Relaxed structures: Mn2FeGaC

One point defect at a time was put into Mn2FeGaC: Fe vacancy; Fe-on-Ga antisite. The perfect cell has 30 atoms. Its lattice was held, and the atoms relaxed.

Mn2FeGaC (P4/mmm), spin-polarized, relaxed in r2SCAN:
{"group": "P4/mmm", "cell": {"a": 4.01, "c": 3.735}, "sites": [["C", "1b", 0, 0, 0.5], ["Fe", "1a", 0, 0, 0], ["Ga", "1c", 0.5, 0.5, 0], ["Mn", "2e", 0, 0.5, 0.5]]}

Mn2FeGaC (P4/mmm), spin-polarized, relaxed in PBEsol:
{"group": "P4/mmm", "cell": {"a": 3.751, "c": 3.717}, "sites": [["C", "1b", 0, 0, 0.5], ["Fe", "1a", 0, 0, 0], ["Ga", "1c", 0.5, 0.5, 0], ["Mn", "2e", 0, 0.5, 0.5]]}

Mn2FeGaC (P4/mmm), spin-polarized, relaxed in r2SCAN+rVV10:
{"group": "P4/mmm", "cell": {"a": 3.994, "c": 3.724}, "sites": [["C", "1b", 0, 0, 0.5], ["Fe", "1a", 0, 0, 0], ["Ga", "1c", 0.5, 0.5, 0], ["Mn", "2e", 0, 0.5, 0.5]]}

A neutral Fe vacancy in Mn2FeGaC (P4/mmm), 30-atom cell, spin-polarized, relaxed in r2SCAN:
{"group": "C2/m", "cell": {"a": 10.96, "b": 8.019, "c": 8.479, "beta": 104.75}, "sites": [["C", "4i", 0.0766, 0, 0.8464], ["C", "4i", 0.0857, 0.5, 0.8336], ["C", "4i", 0.2471, 0, 0.501], ["Fe", "2b", 0, 0.5, 0], ["Fe", "4i", 0.1667, 0, 0.6723], ["Fe", "4i", 0.1772, 0.5, 0.6743], ["Ga", "4h", 0, 0.2416, 0.5], ["Ga", "8j", 0.1712, 0.2573, 0.1698], ["Mn", "4f", 0.25, 0.25, 0.5], ["Mn", "4i", 0.0773, 0.5, 0.3444], ["Mn", "4i", 0.0802, 0, 0.327], ["Mn", "4i", 0.2437, 0, 0.9999], ["Mn", "8j", 0.0801, 0.2457, 0.8387]]}

A neutral Fe vacancy in Mn2FeGaC (P4/mmm), 30-atom cell, spin-polarized, relaxed in PBEsol:
{"group": "C2/m", "cell": {"a": 10.562, "b": 7.502, "c": 8.327, "beta": 107.97}, "sites": [["C", "4i", 0.0746, 0, 0.85], ["C", "4i", 0.0847, 0.5, 0.8317], ["C", "4i", 0.2469, 0, 0.5059], ["Fe", "2b", 0, 0.5, 0], ["Fe", "4i", 0.1652, 0, 0.6765], ["Fe", "4i", 0.1716, 0.5, 0.6675], ["Ga", "4h", 0, 0.2505, 0.5], ["Ga", "8j", 0.1646, 0.2478, 0.1653], ["Mn", "4f", 0.25, 0.25, 0.5], ["Mn", "4i", 0.0799, 0, 0.335], ["Mn", "4i", 0.0833, 0.5, 0.3333], ["Mn", "4i", 0.2483, 0, 0.9975], ["Mn", "8j", 0.0845, 0.2482, 0.8317]]}

A neutral Fe vacancy in Mn2FeGaC (P4/mmm), 30-atom cell, spin-polarized, relaxed in r2SCAN+rVV10:
{"group": "C2/m", "cell": {"a": 10.922, "b": 7.989, "c": 8.452, "beta": 104.79}, "sites": [["C", "4i", 0.076, 0, 0.8477], ["C", "4i", 0.0856, 0.5, 0.8332], ["C", "4i", 0.247, 0, 0.5017], ["Fe", "2b", 0, 0.5, 0], ["Fe", "4i", 0.1665, 0, 0.6731], ["Fe", "4i", 0.1773, 0.5, 0.674], ["Ga", "4h", 0, 0.2416, 0.5], ["Ga", "8j", 0.1712, 0.2574, 0.1697], ["Mn", "4f", 0.25, 0.25, 0.5], ["Mn", "4i", 0.0771, 0.5, 0.3449], ["Mn", "4i", 0.0803, 0, 0.3271], ["Mn", "4i", 0.2438, 0, 0.0001], ["Mn", "8j", 0.0799, 0.2458, 0.8389]]}

A neutral Fe-on-Ga antisite in Mn2FeGaC (P4/mmm), 30-atom cell, spin-polarized, relaxed in r2SCAN:
{"group": "C2/m", "cell": {"a": 10.96, "b": 8.019, "c": 8.479, "beta": 104.75}, "sites": [["C", "4e", 0.25, 0.25, 0], ["C", "8j", 0.0824, 0.2505, 0.3329], ["Fe", "2b", 0, 0.5, 0], ["Fe", "4h", 0, 0.2481, 0.5], ["Fe", "8j", 0.1642, 0.2519, 0.1647], ["Ga", "2a", 0, 0, 0], ["Ga", "4i", 0.1658, 0.5, 0.6691], ["Ga", "4i", 0.1679, 0, 0.6685], ["Mn", "4f", 0.25, 0.25, 0.5], ["Mn", "4i", 0.0824, 0.5, 0.3335], ["Mn", "4i", 0.0843, 0, 0.3342], ["Mn", "4i", 0.2476, 0.5, 0.9999], ["Mn", "8j", 0.0841, 0.2509, 0.8332]]}

A neutral Fe-on-Ga antisite in Mn2FeGaC (P4/mmm), 30-atom cell, spin-polarized, relaxed in PBEsol:
{"group": "C2/m", "cell": {"a": 10.562, "b": 7.502, "c": 8.327, "beta": 107.97}, "sites": [["C", "4e", 0.25, 0.25, 0], ["C", "8j", 0.0835, 0.2499, 0.3333], ["Fe", "2b", 0, 0.5, 0], ["Fe", "4h", 0, 0.2496, 0.5], ["Fe", "8j", 0.1673, 0.2488, 0.1672], ["Ga", "2a", 0, 0, 0], ["Ga", "4i", 0.1659, 0.5, 0.6661], ["Ga", "4i", 0.1674, 0, 0.6677], ["Mn", "4f", 0.25, 0.25, 0.5], ["Mn", "4i", 0.0834, 0.5, 0.333], ["Mn", "4i", 0.0844, 0, 0.3353], ["Mn", "4i", 0.2478, 0.5, 0.9987], ["Mn", "8j", 0.0831, 0.2487, 0.833]]}

A neutral Fe-on-Ga antisite in Mn2FeGaC (P4/mmm), 30-atom cell, spin-polarized, relaxed in r2SCAN+rVV10:
{"group": "C2/m", "cell": {"a": 10.922, "b": 7.989, "c": 8.452, "beta": 104.79}, "sites": [["C", "4e", 0.25, 0.25, 0], ["C", "8j", 0.0825, 0.2505, 0.3328], ["Fe", "2b", 0, 0.5, 0], ["Fe", "4h", 0, 0.2484, 0.5], ["Fe", "8j", 0.1643, 0.2516, 0.1648], ["Ga", "2a", 0, 0, 0], ["Ga", "4i", 0.1657, 0.5, 0.6688], ["Ga", "4i", 0.1676, 0, 0.6682], ["Mn", "4f", 0.25, 0.25, 0.5], ["Mn", "4i", 0.0825, 0.5, 0.3334], ["Mn", "4i", 0.0844, 0, 0.334], ["Mn", "4i", 0.2476, 0.5, 0.0002], ["Mn", "8j", 0.0841, 0.2507, 0.8332]]}
